Relaxed structures: C6H4N2Se

Hydrostatic pressure was applied to C6H4N2Se. The atoms and the lattice relaxed at each pressure.

C6H4N2Se (P21/c), relaxed in r2SCAN+D3(BJ) (doubtful: two programs disagree under rVV10):
{"group": "P2_1/c", "cell": {"a": 7.63, "b": 7.736, "c": 10.96, "beta": 108.36}, "sites": [["C", "4e", 0.0359, 0.1495, 0.2235], ["C", "4e", 0.0893, 0.2045, 0.1198], ["C", "4e", 0.1481, 0.6115, 0.2945], ["C", "4e", 0.2077, 0.6842, 0.5162], ["C", "4e", 0.2722, 0.6311, 0.4172], ["C", "4e", 0.3932, 0.028, 0.3362], ["H", "4e", 0.1948, 0.5668, 0.2165], ["H", "4e", 0.2322, 0.2376, 0.1326], ["H", "4e", 0.3013, 0.699, 0.6131], ["H", "4e", 0.4175, 0.6054, 0.4348], ["N", "4e", 0.0299, 0.7199, 0.4982], ["N", "4e", 0.4865, 0.0368, 0.6905], ["Se", "4e", 0.2126, 0.1286, 0.3928]]}

C6H4N2Se (P21/c), relaxed in rVV10 (doubtful: two programs disagree under rVV10):
{"group": "P2_1/c", "cell": {"a": 7.607, "b": 7.744, "c": 11.041, "beta": 108.9}, "sites": [["C", "4e", 0.0316, 0.1507, 0.2214], ["C", "4e", 0.0893, 0.2069, 0.1201], ["C", "4e", 0.1553, 0.6121, 0.3007], ["C", "4e", 0.2096, 0.6868, 0.5219], ["C", "4e", 0.2781, 0.6329, 0.425], ["C", "4e", 0.3944, 0.0257, 0.3378], ["H", "4e", 0.2061, 0.566, 0.225], ["H", "4e", 0.2344, 0.2413, 0.136], ["H", "4e", 0.3023, 0.702, 0.6199], ["H", "4e", 0.4258, 0.6079, 0.4459], ["N", "4e", 0.0286, 0.7228, 0.4999], ["N", "4e", 0.483, 0.0395, 0.6875], ["Se", "4e", 0.2089, 0.1282, 0.3943]]}

C6H4N2Se (P21/c), relaxed in r2SCAN+rVV10:
{"group": "P2_1/c", "cell": {"a": 7.626, "b": 7.688, "c": 10.932, "beta": 108.34}, "sites": [["C", "4e", 0.0357, 0.1491, 0.2242], ["C", "4e", 0.0894, 0.2039, 0.1202], ["C", "4e", 0.1485, 0.6112, 0.2938], ["C", "4e", 0.2077, 0.6838, 0.5162], ["C", "4e", 0.2726, 0.6307, 0.4169], ["C", "4e", 0.3932, 0.0274, 0.3371], ["H", "4e", 0.1955, 0.5665, 0.2155], ["H", "4e", 0.2327, 0.2369, 0.1331], ["H", "4e", 0.3014, 0.6987, 0.6135], ["H", "4e", 0.4182, 0.6053, 0.4347], ["N", "4e", 0.0296, 0.7193, 0.4982], ["N", "4e", 0.4863, 0.0377, 0.6899], ["Se", "4e", 0.2123, 0.1287, 0.394]]}

C6H4N2Se (P21/c), relaxed in HSE06+D3(BJ):
{"group": "P2_1/c", "cell": {"a": 7.602, "b": 7.817, "c": 10.96, "beta": 108.44}, "sites": [["C", "4e", 0.0355, 0.1498, 0.2233], ["C", "4e", 0.0893, 0.2069, 0.1208], ["C", "4e", 0.1489, 0.6105, 0.2964], ["C", "4e", 0.2064, 0.6854, 0.5167], ["C", "4e", 0.2722, 0.6307, 0.4191], ["C", "4e", 0.3916, 0.0274, 0.3357], ["H", "4e", 0.1968, 0.5644, 0.2194], ["H", "4e", 0.2326, 0.2418, 0.1347], ["H", "4e", 0.2996, 0.7001, 0.6138], ["H", "4e", 0.4179, 0.6041, 0.4381], ["N", "4e", 0.0287, 0.7225, 0.4972], ["N", "4e", 0.4886, 0.0367, 0.6909], ["Se", "4e", 0.2109, 0.128, 0.3922]]}

C6H4N2Se (P21/c), at 1.5 GPa, relaxed in r2SCAN+D3(BJ):
{"group": "P2_1/c", "cell": {"a": 7.462, "b": 7.313, "c": 10.856, "beta": 108.55}, "sites": [["C", "4e", 0.0324, 0.1524, 0.2254], ["C", "4e", 0.0868, 0.2048, 0.1198], ["C", "4e", 0.1555, 0.6143, 0.2918], ["C", "4e", 0.2174, 0.6815, 0.5172], ["C", "4e", 0.2828, 0.6307, 0.4161], ["C", "4e", 0.3962, 0.0279, 0.3371], ["H", "4e", 0.2031, 0.5712, 0.2123], ["H", "4e", 0.2332, 0.238, 0.1323], ["H", "4e", 0.3135, 0.6939, 0.6152], ["H", "4e", 0.4314, 0.6051, 0.433], ["N", "4e", 0.0354, 0.7178, 0.4996], ["N", "4e", 0.4841, 0.0428, 0.6921], ["Se", "4e", 0.2138, 0.1339, 0.396]]}

C6H4N2Se (P21/c), at 1.5 GPa, relaxed in rVV10:
{"group": "P2_1/c", "cell": {"a": 7.485, "b": 7.331, "c": 10.949, "beta": 109.15}, "sites": [["C", "4e", 0.0295, 0.1538, 0.2227], ["C", "4e", 0.0875, 0.2073, 0.1193], ["C", "4e", 0.1605, 0.6156, 0.2986], ["C", "4e", 0.2173, 0.6851, 0.5232], ["C", "4e", 0.286, 0.6338, 0.4243], ["C", "4e", 0.3974, 0.0273, 0.3378], ["H", "4e", 0.2117, 0.5709, 0.2214], ["H", "4e", 0.2353, 0.2414, 0.1348], ["H", "4e", 0.3122, 0.6982, 0.6222], ["H", "4e", 0.4363, 0.6096, 0.4443], ["N", "4e", 0.033, 0.721, 0.5018], ["N", "4e", 0.4811, 0.043, 0.6903], ["Se", "4e", 0.2106, 0.1335, 0.3965]]}

C6H4N2Se (P21/c), at 1.5 GPa, relaxed in r2SCAN+rVV10:
{"group": "P2_1/c", "cell": {"a": 7.461, "b": 7.284, "c": 10.839, "beta": 108.55}, "sites": [["C", "4e", 0.0321, 0.1524, 0.2259], ["C", "4e", 0.0868, 0.2046, 0.1201], ["C", "4e", 0.156, 0.6146, 0.2914], ["C", "4e", 0.2174, 0.6814, 0.5173], ["C", "4e", 0.2832, 0.6308, 0.416], ["C", "4e", 0.396, 0.0279, 0.3377], ["H", "4e", 0.2038, 0.5715, 0.2117], ["H", "4e", 0.2335, 0.2376, 0.1328], ["H", "4e", 0.3136, 0.6937, 0.6157], ["H", "4e", 0.4321, 0.6055, 0.433], ["N", "4e", 0.0352, 0.7175, 0.4996], ["N", "4e", 0.4842, 0.0429, 0.6918], ["Se", "4e", 0.2133, 0.1342, 0.3969]]}

C6H4N2Se (P21/c), at 1.5 GPa, relaxed in HSE06+D3(BJ):
{"group": "P2_1/c", "cell": {"a": 7.45, "b": 7.348, "c": 10.847, "beta": 108.77}, "sites": [["C", "4e", 0.0322, 0.1532, 0.225], ["C", "4e", 0.0868, 0.2075, 0.1201], ["C", "4e", 0.1561, 0.6141, 0.2942], ["C", "4e", 0.2159, 0.6831, 0.5186], ["C", "4e", 0.2825, 0.6313, 0.4188], ["C", "4e", 0.3949, 0.0283, 0.3367], ["H", "4e", 0.2047, 0.5697, 0.2155], ["H", "4e", 0.2334, 0.2424, 0.1339], ["H", "4e", 0.3116, 0.6953, 0.6172], ["H", "4e", 0.4315, 0.6052, 0.4371], ["N", "4e", 0.0342, 0.7203, 0.4994], ["N", "4e", 0.4853, 0.0407, 0.6922], ["Se", "4e", 0.2122, 0.1336, 0.3955]]}

C6H4N2Se (P21/c), at 3 GPa, relaxed in r2SCAN+D3(BJ):
{"group": "P2_1/c", "cell": {"a": 7.368, "b": 7.059, "c": 10.792, "beta": 108.85}, "sites": [["C", "4e", 0.0313, 0.156, 0.2257], ["C", "4e", 0.0863, 0.2068, 0.1191], ["C", "4e", 0.1592, 0.6183, 0.2917], ["C", "4e", 0.2223, 0.6816, 0.5192], ["C", "4e", 0.2884, 0.6326, 0.4171], ["C", "4e", 0.3986, 0.0297, 0.3365], ["H", "4e", 0.2071, 0.5761, 0.2114], ["H", "4e", 0.2349, 0.2398, 0.1319], ["H", "4e", 0.3199, 0.6921, 0.6182], ["H", "4e", 0.439, 0.6071, 0.4339], ["N", "4e", 0.0377, 0.7183, 0.5013], ["N", "4e", 0.4825, 0.0444, 0.6947], ["Se", "4e", 0.2153, 0.1376, 0.3972]]}

C6H4N2Se (P21/c), at 3 GPa, relaxed in rVV10:
{"group": "P2_1/c", "cell": {"a": 7.394, "b": 7.091, "c": 10.872, "beta": 109.18}, "sites": [["C", "4e", 0.0289, 0.1563, 0.2248], ["C", "4e", 0.0871, 0.2079, 0.12], ["C", "4e", 0.163, 0.6182, 0.2957], ["C", "4e", 0.2218, 0.6835, 0.5227], ["C", "4e", 0.2905, 0.6338, 0.4222], ["C", "4e", 0.3995, 0.0286, 0.3379], ["H", "4e", 0.2143, 0.5748, 0.2172], ["H", "4e", 0.2367, 0.2418, 0.1351], ["H", "4e", 0.3183, 0.6945, 0.6224], ["H", "4e", 0.4425, 0.6095, 0.4414], ["N", "4e", 0.0354, 0.72, 0.5019], ["N", "4e", 0.481, 0.0457, 0.6931], ["Se", "4e", 0.2127, 0.1373, 0.3991]]}

C6H4N2Se (P21/c), at 3 GPa, relaxed in r2SCAN+rVV10:
{"group": "P2_1/c", "cell": {"a": 7.364, "b": 7.04, "c": 10.77, "beta": 108.73}, "sites": [["C", "4e", 0.0312, 0.1557, 0.2266], ["C", "4e", 0.0865, 0.2063, 0.1197], ["C", "4e", 0.1593, 0.6179, 0.2906], ["C", "4e", 0.222, 0.6811, 0.5187], ["C", "4e", 0.2883, 0.632, 0.4163], ["C", "4e", 0.3984, 0.0293, 0.3371], ["H", "4e", 0.2075, 0.5755, 0.2101], ["H", "4e", 0.2354, 0.2392, 0.1326], ["H", "4e", 0.3196, 0.6917, 0.6179], ["H", "4e", 0.4392, 0.6065, 0.4331], ["N", "4e", 0.0372, 0.7178, 0.5009], ["N", "4e", 0.4829, 0.0451, 0.6946], ["Se", "4e", 0.215, 0.1377, 0.3984]]}

C6H4N2Se (P21/c), at 3 GPa, relaxed in HSE06+D3(BJ):
{"group": "P2_1/c", "cell": {"a": 7.354, "b": 7.084, "c": 10.766, "beta": 108.98}, "sites": [["C", "4e", 0.0312, 0.1559, 0.2263], ["C", "4e", 0.0864, 0.2085, 0.1201], ["C", "4e", 0.1595, 0.6171, 0.2927], ["C", "4e", 0.2208, 0.6823, 0.5197], ["C", "4e", 0.2879, 0.6322, 0.4185], ["C", "4e", 0.3973, 0.0293, 0.3368], ["H", "4e", 0.2085, 0.5738, 0.213], ["H", "4e", 0.2352, 0.2431, 0.1339], ["H", "4e", 0.318, 0.6928, 0.6192], ["H", "4e", 0.4389, 0.6064, 0.4366], ["N", "4e", 0.0365, 0.7199, 0.5005], ["N", "4e", 0.484, 0.0432, 0.6946], ["Se", "4e", 0.214, 0.1369, 0.3978]]}

C6H4N2Se (P21/c), at 6 GPa, relaxed in r2SCAN+D3(BJ):
{"group": "P2_1/c", "cell": {"a": 7.2, "b": 6.757, "c": 10.674, "beta": 108.82}, "sites": [["C", "4e", 0.0308, 0.1601, 0.2308], ["C", "4e", 0.0863, 0.2075, 0.1221], ["C", "4e", 0.1634, 0.6225, 0.2854], ["C", "4e", 0.2293, 0.6777, 0.5164], ["C", "4e", 0.2957, 0.6309, 0.412], ["C", "4e", 0.4019, 0.0309, 0.3378], ["H", "4e", 0.2114, 0.5828, 0.2032], ["H", "4e", 0.2383, 0.2401, 0.1344], ["H", "4e", 0.3294, 0.6841, 0.6163], ["H", "4e", 0.4491, 0.6034, 0.4277], ["N", "4e", 0.0409, 0.7164, 0.4993], ["N", "4e", 0.4838, 0.0498, 0.6993], ["Se", "4e", 0.2192, 0.1431, 0.4029]]}

C6H4N2Se (P21/c), at 6 GPa, relaxed in rVV10:
{"group": "P2_1/c", "cell": {"a": 7.24, "b": 6.785, "c": 10.76, "beta": 109.15}, "sites": [["C", "4e", 0.0287, 0.1616, 0.2308], ["C", "4e", 0.0867, 0.2091, 0.1236], ["C", "4e", 0.1665, 0.6238, 0.288], ["C", "4e", 0.2288, 0.6786, 0.5186], ["C", "4e", 0.2972, 0.6324, 0.4155], ["C", "4e", 0.4025, 0.0319, 0.3394], ["H", "4e", 0.2173, 0.5837, 0.2074], ["H", "4e", 0.2393, 0.2427, 0.1378], ["H", "4e", 0.3278, 0.6844, 0.6192], ["H", "4e", 0.4515, 0.606, 0.4331], ["N", "4e", 0.0391, 0.7174, 0.4991], ["N", "4e", 0.4834, 0.0492, 0.6979], ["Se", "4e", 0.2167, 0.1442, 0.4053]]}

C6H4N2Se (P21/c), at 6 GPa, relaxed in r2SCAN+rVV10:
{"group": "P2_1/c", "cell": {"a": 7.201, "b": 6.745, "c": 10.656, "beta": 108.76}, "sites": [["C", "4e", 0.0305, 0.16, 0.2315], ["C", "4e", 0.0866, 0.2072, 0.1227], ["C", "4e", 0.1637, 0.6224, 0.2848], ["C", "4e", 0.2287, 0.6775, 0.5162], ["C", "4e", 0.2956, 0.6307, 0.4118], ["C", "4e", 0.4015, 0.031, 0.3384], ["H", "4e", 0.2121, 0.5826, 0.2025], ["H", "4e", 0.2388, 0.2397, 0.1353], ["H", "4e", 0.3287, 0.684, 0.6165], ["H", "4e", 0.4492, 0.6032, 0.4277], ["N", "4e", 0.0402, 0.7161, 0.499], ["N", "4e", 0.4843, 0.0499, 0.699], ["Se", "4e", 0.2184, 0.1433, 0.4039]]}

C6H4N2Se (P21/c), at 6 GPa, relaxed in HSE06+D3(BJ):
{"group": "P2_1/c", "cell": {"a": 7.203, "b": 6.755, "c": 10.646, "beta": 109.06}, "sites": [["C", "4e", 0.0308, 0.1603, 0.2303], ["C", "4e", 0.0864, 0.2094, 0.1219], ["C", "4e", 0.1633, 0.6219, 0.2875], ["C", "4e", 0.2277, 0.6792, 0.5183], ["C", "4e", 0.2949, 0.6318, 0.4147], ["C", "4e", 0.4009, 0.031, 0.3376], ["H", "4e", 0.2123, 0.581, 0.206], ["H", "4e", 0.2383, 0.2436, 0.1352], ["H", "4e", 0.3274, 0.6859, 0.6188], ["H", "4e", 0.4485, 0.6046, 0.4316], ["N", "4e", 0.0398, 0.7182, 0.4998], ["N", "4e", 0.484, 0.0475, 0.6989], ["Se", "4e", 0.218, 0.1424, 0.4026]]}
